Relaxed structures from a DFT study of Ag on Si's site in SiO2 (P3221)

They can include metastable forms and reference structures, such as a clean host or a free molecule. Learned potentials proposed many of the starting structures, and made any amorphous part.

A periodic cell (AgO48Si23, charge -3), relaxed in DD-RSH-CAM:
72
Lattice="-4.9196 -8.521 0 -9.8392 0 0 0 0 -10.8317" pbc="T T T"
Si -8.413 -6.338 -10.822
Si -13.434 -6.232 -10.776
Si -10.974 -2.108 -10.822
Si -6.253 -1.932 -10.727
O -11.962 -5.976 -10.257
O -7.061 -5.958 -10.061
O -4.841 -1.628 -10.062
O -9.663 -1.875 -9.997
O -2.383 -2.355 -9.875
O -9.51 -6.781 -9.801
O -7.284 -2.592 -9.717
O -4.613 -6.562 -9.597
Si -11.016 -6.819 -9.217
O -11.525 -8.252 -9.085
Si -3.709 -2.05 -9.049
Si -6.005 -6.29 -8.878
Si -8.692 -2.583 -8.901
O -9.286 -4.104 -8.748
O -4.089 -3.365 -8.252
O -6.522 -7.626 -8.194
O -3.447 -0.861 -8.038
O -10.924 -5.869 -7.896
O -5.964 -5.049 -7.877
O -8.762 -2.017 -7.489
Si -9.975 -4.681 -7.42
Si -2.378 -0.051 -7.189
Ag -7.855 -0.004 -7.248
Si -5.072 -3.944 -7.119
O -4.265 -6.923 -6.587
O -5.983 -2.778 -6.556
O -10.834 -3.648 -6.539
O -8.856 -5.265 -6.427
O -1.461 -1.08 -6.423
O -8.069 -7.716 -6.107
O -4.195 -4.494 -5.905
Si -10.862 -2.36 -5.597
O -6.461 -0.312 -5.468
Si -8.474 -6.378 -5.372
Si -3.82 -6.013 -5.449
Si -6.054 -1.768 -5.279
O -12.144 -5.987 -4.859
O -9.527 -2.055 -4.805
O -4.558 -1.862 -4.676
O -7.213 -5.86 -4.54
O -9.655 -6.685 -4.364
O -2.116 -2.621 -4.426
O -7.018 -2.531 -4.189
O -4.646 -6.317 -4.088
Si -11.1 -6.412 -3.751
Si -3.473 -2.306 -3.652
Si -8.463 -2.198 -3.644
Si -6.09 -6.272 -3.488
O -6.447 -7.713 -2.905
O -11.549 -7.594 -2.784
O -4.009 -3.548 -2.792
O -10.852 -5.171 -2.747
O -8.928 -3.414 -2.726
O -8.498 -0.876 -2.738
O -3.236 -1.111 -2.602
O -6.054 -5.19 -2.323
Si -12.533 -8.417 -1.848
Si -9.897 -4.293 -1.837
Si -2.352 -0.037 -1.842
Si -5.012 -4.149 -1.701
O -8.159 -7.568 -0.985
O -13.472 -7.402 -1.044
O -10.842 -3.353 -0.971
O -5.896 -3.052 -0.999
O -8.943 -5.144 -0.895
O -1.361 -0.795 -0.864
O -6.772 -0.74 -0.809
O -4.102 -4.889 -0.633

A periodic cell (AgO48Si23, charge -1, net moment 2 μB), relaxed in DD-RSH-CAM:
72
Lattice="-4.9196 -8.521 0 -9.8392 0 0 0 0 -10.8317" pbc="T T T"
Si -8.526 -6.326 -10.78
Si -3.612 -6.255 -10.81
Si -10.975 -2.062 -10.818
Si -6.166 -2.091 -10.816
O -12.04 -6.017 -10.126
O -4.769 -1.807 -10.106
O -7.189 -6.006 -9.979
O -9.618 -1.863 -10.032
O -9.63 -6.871 -9.782
O -7.213 -2.665 -9.773
O -2.287 -2.513 -9.821
O -4.699 -6.573 -9.695
Si -11.049 -6.696 -9.057
Si -3.639 -2.184 -9.055
Si -8.606 -2.569 -8.988
Si -6.055 -6.328 -8.906
O -11.555 -8.165 -8.679
O -9.218 -4.018 -8.618
O -6.432 -7.685 -8.164
O -4.04 -3.47 -8.219
O -3.4 -0.959 -8.073
O -10.889 -5.726 -7.798
O -5.946 -5.144 -7.838
O -8.511 -1.865 -7.605
Si -9.983 -4.515 -7.301
Ag -8.036 -0.001 -7.214
Si -2.471 -0.005 -7.217
Si -5.065 -4.014 -7.119
O -13.422 -6.655 -6.82
O -10.869 -3.385 -6.586
O -5.979 -2.809 -6.623
O -8.328 -7.559 -6.383
O -8.963 -5.052 -6.193
O -1.543 -0.853 -6.248
O -4.302 -4.511 -5.8
O -6.617 -0.356 -5.767
Si -10.983 -2.207 -5.513
Si -8.561 -6.352 -5.377
Si -3.684 -5.959 -5.433
Si -6.127 -1.825 -5.374
O -9.625 -1.953 -4.73
O -4.703 -1.657 -4.655
O -7.207 -6.039 -4.61
O -12.132 -5.863 -4.644
O -4.696 -6.674 -4.395
O -2.268 -2.541 -4.432
O -9.69 -6.74 -4.33
O -7.121 -2.487 -4.298
Si -6.054 -6.48 -3.609
Si -11.08 -6.446 -3.611
Si -8.535 -2.265 -3.615
Si -3.61 -2.206 -3.646
O -6.452 -7.852 -2.908
O -11.57 -7.766 -2.862
O -4.113 -3.528 -2.922
O -8.932 -3.603 -2.849
O -8.478 -1.056 -2.568
O -5.899 -5.368 -2.483
O -10.846 -5.329 -2.497
O -3.35 -1.102 -2.518
Si -9.898 -4.283 -1.781
Si -4.992 -4.249 -1.816
Si -7.56 -0.004 -1.796
Si -2.45 -0.007 -1.797
O -8.264 -7.425 -1.08
O -10.812 -3.167 -1.117
O -5.947 -3.21 -1.099
O -13.385 -7.465 -1.022
O -9.016 -4.997 -0.671
O -4.023 -4.923 -0.748
O -6.654 -0.771 -0.733
O -1.544 -0.689 -0.681

A periodic cell (AgO48Si23, charge +1, net moment 4 μB), relaxed in DD-RSH-CAM:
72
Lattice="-4.9196 -8.521 0 -9.8392 0 0 0 0 -10.8317" pbc="T T T"
Si -3.648 -6.272 -10.811
Si -6.159 -1.996 -10.823
O -11.995 -6.01 -10.282
O -9.603 -2.007 -10.288
O -6.977 -5.945 -10.174
O -4.748 -1.697 -10.155
O -9.415 -6.556 -9.754
O -2.28 -2.51 -9.812
O -7.161 -2.515 -9.67
O -4.565 -6.656 -9.562
Si -10.891 -6.448 -9.246
Si -8.656 -2.53 -9.147
Si -3.652 -2.145 -9.091
O -11.292 -8.026 -8.991
Si -6.019 -6.369 -8.959
O -9.074 -3.882 -8.433
O -4.137 -3.436 -8.303
O -6.533 -7.685 -8.238
O -3.453 -0.96 -8.056
O -10.942 -5.581 -7.912
O -5.953 -5.196 -7.871
O -8.953 -1.445 -7.935
Si -7.428 -8.517 -7.222
Si -10 -4.457 -7.246
Si -5.076 -4.059 -7.194
Ag -7.4 -0.05 -7.207
O -10.882 -3.32 -6.572
O -13.83 -7.061 -6.542
O -6.017 -2.934 -6.531
O -8.38 -7.559 -6.389
O -1.609 -0.824 -6.203
O -9.067 -5.083 -6.134
O -4.158 -4.627 -5.998
Si -10.937 -2.143 -5.486
O -6.364 -0.495 -5.442
Si -8.581 -6.377 -5.35
Si -3.732 -5.989 -5.311
Si -5.968 -2.077 -5.188
O -9.477 -1.87 -4.89
O -12.085 -5.992 -4.764
O -4.495 -1.955 -4.676
O -7.214 -6.019 -4.62
O -9.678 -6.829 -4.291
O -2.053 -2.556 -4.265
O -4.694 -6.543 -4.197
O -7.076 -2.529 -4.162
Si -11.084 -6.525 -3.617
Si -8.568 -2.259 -3.635
Si -6.133 -6.419 -3.526
Si -3.449 -2.322 -3.533
O -9.1 -3.604 -2.998
O -11.667 -7.817 -2.907
O -6.489 -7.828 -2.899
O -4.015 -3.629 -2.819
O -8.556 -1.088 -2.554
O -10.888 -5.418 -2.495
O -3.381 -1.118 -2.493
O -6.028 -5.286 -2.419
Si -9.973 -4.29 -1.863
Si -7.411 -8.515 -1.801
Si -7.654 -0.003 -1.806
Si -5.042 -4.23 -1.747
O -10.972 -3.232 -1.212
O -13.483 -7.442 -1.062
O -8.297 -7.384 -1.114
O -5.965 -3.112 -1.106
O -8.95 -4.879 -0.781
O -6.742 -0.706 -0.707
O -1.586 -0.691 -0.695
O -4.17 -4.922 -0.615
Si -8.375 -6.184 -0.069
Si -1.219 -2.109 -0.093

A periodic cell (AgO48Si23, net moment 3 μB), relaxed in DD-RSH-CAM:
72
Lattice="-4.9196 -8.521 0 -9.8392 0 0 0 0 -10.8317" pbc="T T T"
Si -13.443 -6.279 -10.793
Si -6.132 -2.02 -10.8
O -11.996 -6.027 -10.183
O -9.601 -1.902 -10.18
O -7.062 -5.945 -10.114
O -4.727 -1.744 -10.12
O -9.507 -6.65 -9.752
O -2.264 -2.507 -9.806
O -7.165 -2.519 -9.671
O -4.62 -6.66 -9.626
Si -10.958 -6.601 -9.109
Si -8.635 -2.519 -9.09
Si -3.626 -2.17 -9.056
Si -6.034 -6.361 -8.958
O -11.339 -8.094 -8.716
O -9.174 -3.905 -8.527
O -4.076 -3.471 -8.259
O -6.506 -7.692 -8.233
O -3.415 -0.984 -8.03
O -5.937 -5.19 -7.868
O -10.936 -5.622 -7.833
O -8.743 -1.661 -7.701
Si -10.006 -4.462 -7.262
Ag -12.53 -8.512 -7.209
Si -7.414 -8.51 -7.216
Si -5.083 -4.038 -7.169
O -13.646 -6.844 -6.753
O -10.856 -3.303 -6.571
O -6.013 -2.872 -6.602
O -8.338 -7.517 -6.401
O -9.003 -5.031 -6.17
O -1.582 -0.803 -6.198
O -4.261 -4.602 -5.903
O -6.43 -0.41 -5.69
Si -10.952 -2.136 -5.475
Si -8.553 -6.333 -5.374
Si -3.716 -5.997 -5.362
Si -6.038 -1.907 -5.316
O -12.093 -5.987 -4.757
O -9.532 -1.849 -4.814
O -4.586 -1.852 -4.676
O -7.194 -5.996 -4.62
O -9.656 -6.762 -4.314
O -4.69 -6.621 -4.28
O -2.137 -2.548 -4.316
O -7.074 -2.493 -4.247
Si -11.06 -6.49 -3.632
Si -6.097 -6.434 -3.558
Si -3.526 -2.272 -3.578
Si -8.523 -2.236 -3.641
O -9.03 -3.575 -2.956
O -11.578 -7.789 -2.884
O -6.491 -7.826 -2.905
O -4.037 -3.583 -2.831
O -8.481 -1.067 -2.553
O -10.879 -5.347 -2.537
O -3.385 -1.101 -2.5
O -5.959 -5.312 -2.444
Si -9.94 -4.266 -1.853
Si -12.491 -8.518 -1.801
Si -7.41 -8.508 -1.799
Si -5.009 -4.241 -1.751
O -10.896 -3.19 -1.172
O -8.302 -7.391 -1.101
O -5.951 -3.167 -1.058
O -13.401 -7.449 -1.048
O -8.971 -4.913 -0.762
O -4.101 -4.939 -0.651
O -6.658 -0.725 -0.717
O -1.578 -0.675 -0.691
Si -11.02 -2.072 -0.051
Si -8.451 -6.224 -0.019

A periodic cell (AgO48Si23, charge +2, net moment 1 μB), relaxed in DD-RSH-CAM:
72
Lattice="-4.9196 -8.521 0 -9.8392 0 0 0 0 -10.8317" pbc="T T T"
Si -3.766 -6.409 -10.706
Si -10.877 -2.064 -10.709
O -9.635 -5.816 -10.266
O -4.677 -1.982 -10.228
O -12.2 -5.985 -10.125
O -7.065 -5.893 -10.139
O -7.139 -2.736 -9.968
O -9.563 -1.693 -9.858
O -2.179 -2.506 -9.693
O -4.744 -6.683 -9.478
Si -10.846 -6.186 -9.343
Si -8.43 -2.472 -9.11
Si -3.619 -2.258 -9.079
O -10.508 -7.69 -8.931
Si -6.161 -6.277 -8.88
O -8.904 -3.688 -8.247
O -4.036 -3.509 -8.2
O -6.826 -7.497 -8.094
O -3.606 -0.978 -8.118
O -7.662 -0.252 -8.108
O -10.891 -5.31 -7.997
O -5.992 -5.108 -7.796
O -7.904 -1.447 -7.819
Si -7.713 -8.47 -7.239
Ag -10.869 -8.218 -7.183
Si -9.977 -4.274 -7.207
Si -5.063 -4.017 -7.102
O -10.832 -3.096 -6.576
O -8.931 -7.62 -6.483
O -5.916 -2.798 -6.52
O -9.177 -5.052 -6.071
O -1.95 -0.701 -6.135
O -4.221 -4.585 -5.849
Si -1.287 -1.988 -5.469
O -6.528 -0.402 -5.549
Si -8.806 -6.405 -5.35
Si -6.198 -1.911 -5.205
O -7.314 -6.371 -4.814
O -9.787 -1.52 -4.766
Si -3.837 -5.283 -4.502
O -12.169 -5.698 -4.404
O -2.334 -2.603 -4.408
O -7.39 -2.533 -4.369
O -4.867 -1.912 -4.325
O -9.816 -6.764 -4.196
O -4.778 -6.521 -4.204
Si -8.775 -2.136 -3.692
Si -6.277 -6.642 -3.632
Si -3.624 -2.397 -3.529
Si -11.148 -6.424 -3.39
O -4.094 -4.077 -3.198
O -9.459 -3.474 -3.183
O -6.634 -8.027 -2.945
O -11.784 -7.733 -2.792
O -6.236 -5.46 -2.55
O -8.552 -1.143 -2.47
O -3.354 -1.446 -2.284
O -10.846 -5.413 -2.207
Si -5.167 -4.508 -1.891
Si -9.808 -4.257 -1.852
Si -2.511 -0.169 -1.717
Si -7.645 -0.076 -1.716
O -5.791 -3.157 -1.398
O -8.443 -4.899 -1.324
O -8.28 -7.532 -1.003
O -13.499 -7.681 -0.813
O -4.297 -5.193 -0.784
O -10.509 -3.28 -0.815
O -6.584 -0.802 -0.773
O -1.485 -0.768 -0.668
Si -8.322 -6.094 -0.269
Si -6.043 -2.153 -0.171

A periodic cell (AgO48Si23, charge -2, atomic moments summing to 0.9 μB), relaxed in r2SCAN:
72
Lattice="-4.9196 -8.521 0 -9.8392 0 0 0 0 -10.8317" pbc="T T T"
Si -8.478 -6.28 -10.776
Si -13.392 -6.199 -10.797
Si -10.932 -2.024 -10.822
Si -6.162 -2.045 -10.804
O -11.904 -5.948 -10.246
O -4.707 -1.78 -10.167
O -7.075 -5.946 -10.052
O -9.525 -1.833 -10.085
O -2.214 -2.525 -9.782
O -9.517 -6.891 -9.727
O -7.147 -2.702 -9.717
O -4.588 -6.506 -9.604
Si -11.042 -6.808 -9.119
Si -3.613 -2.188 -9.062
Si -8.585 -2.587 -8.97
O -11.679 -8.218 -8.892
Si -6 -6.272 -8.882
O -9.242 -4.066 -8.693
O -6.416 -7.659 -8.179
O -4.04 -3.488 -8.223
O -3.416 -0.938 -8.077
O -10.906 -5.822 -7.812
O -6.017 -5.079 -7.788
O -8.589 -1.933 -7.545
Si -10.019 -4.567 -7.357
Ag -13.129 -8.517 -7.216
Si -7.374 -8.514 -7.217
Si -5.096 -3.941 -7.077
O -13.522 -6.582 -6.885
O -10.936 -3.426 -6.646
O -5.979 -2.683 -6.619
O -8.333 -7.568 -6.354
O -1.496 -0.848 -6.255
O -8.964 -5.02 -6.211
O -4.318 -4.442 -5.741
Si -10.918 -2.234 -5.552
Si -3.665 -5.923 -5.462
O -6.753 -0.286 -5.542
Si -8.529 -6.317 -5.371
Si -6.116 -1.696 -5.314
O -9.505 -2.002 -4.831
O -7.128 -5.976 -4.656
O -12.061 -5.812 -4.727
O -4.593 -1.615 -4.703
O -2.151 -2.561 -4.38
O -9.617 -6.723 -4.261
O -4.6 -6.667 -4.338
O -6.98 -2.556 -4.188
Si -3.554 -2.228 -3.655
Si -11.077 -6.459 -3.632
Si -6.013 -6.478 -3.609
Si -8.468 -2.304 -3.638
O -6.442 -7.894 -2.967
O -4.079 -3.584 -2.958
O -11.598 -7.777 -2.88
O -8.944 -3.666 -2.911
O -8.538 -1.084 -2.56
O -10.905 -5.358 -2.452
O -3.352 -1.147 -2.456
O -5.927 -5.387 -2.428
Si -12.538 -8.51 -1.802
Si -7.368 -8.513 -1.8
Si -9.924 -4.281 -1.793
Si -5.006 -4.221 -1.81
O -10.841 -3.114 -1.172
O -5.982 -3.135 -1.16
O -13.459 -7.412 -1.05
O -8.276 -7.362 -1.143
O -4.033 -4.835 -0.686
O -6.689 -0.725 -0.717
O -9.005 -4.927 -0.645
O -1.518 -0.607 -0.635
